Relaxed structures: MgIn2Se4

In MgIn2Se4, every Mg atom was replaced by Ca or Zn. Each began in the structure of MgIn2Se4, and the atoms and the lattice relaxed within its symmetry.

MgIn2Se4 (Fd-3m), relaxed in r2SCAN (our DFT code):
{"group": "Fd-3m", "origin": 2, "cell": {"a": 11.335}, "sites": [["In", "16d", 0, 0, 0.5], ["Mg", "8a", 0.125, 0.125, 0.125], ["Se", "32e", 0.0071, 0.0071, 0.7429]]}

MgIn2Se4 (Fd-3m), relaxed in r2SCAN+D3(BJ)-ATM (our DFT code):
{"group": "Fd-3m", "origin": 2, "cell": {"a": 11.288}, "sites": [["In", "16d", 0, 0, 0.5], ["Mg", "8a", 0.125, 0.125, 0.125], ["Se", "32e", 0.0069, 0.0069, 0.7431]]}

CaIn2Se4 (Fd-3m), relaxed in PBEsol (our DFT code):
{"group": "Fd-3m", "origin": 2, "cell": {"a": 11.621}, "sites": [["Ca", "8a", 0.125, 0.125, 0.125], ["In", "16d", 0, 0, 0.5], ["Se", "32e", 0.0128, 0.0128, 0.7372]]}

CaIn2Se4 (Fd-3m), relaxed in r2SCAN+D3(BJ)-ATM (our DFT code):
{"group": "Fd-3m", "origin": 2, "cell": {"a": 11.644}, "sites": [["Ca", "8a", 0.125, 0.125, 0.125], ["In", "16d", 0, 0, 0.5], ["Se", "32e", 0.0127, 0.0127, 0.7373]]}

CaIn2Se4 (Fd-3m), relaxed in HSE06 (VASP):
{"group": "Fd-3m", "origin": 2, "cell": {"a": 11.687}, "sites": [["Ca", "8a", 0.125, 0.125, 0.125], ["In", "16d", 0, 0, 0.5], ["Se", "32e", 0.0134, 0.0134, 0.7366]]}

ZnIn2Se4 (Fd-3m), relaxed in r2SCAN (our DFT code):
{"group": "Fd-3m", "origin": 2, "cell": {"a": 11.172}, "sites": [["In", "16d", 0, 0, 0.5], ["Se", "32e", 0.0042, 0.0042, 0.7458], ["Zn", "8a", 0.125, 0.125, 0.125]]}

ZnIn2Se4 (Fd-3m), relaxed in r2SCAN+D3(BJ)-ATM (our DFT code):
{"group": "Fd-3m", "origin": 2, "cell": {"a": 11.126}, "sites": [["In", "16d", 0, 0, 0.5], ["Se", "32e", 0.004, 0.004, 0.746], ["Zn", "8a", 0.125, 0.125, 0.125]]}

ZnIn2Se4 (Fd-3m), relaxed in HSE06 (VASP):
{"group": "Fd-3m", "origin": 2, "cell": {"a": 11.176}, "sites": [["In", "16d", 0, 0, 0.5], ["Se", "32e", 0.0049, 0.0049, 0.7451], ["Zn", "8a", 0.125, 0.125, 0.125]]}
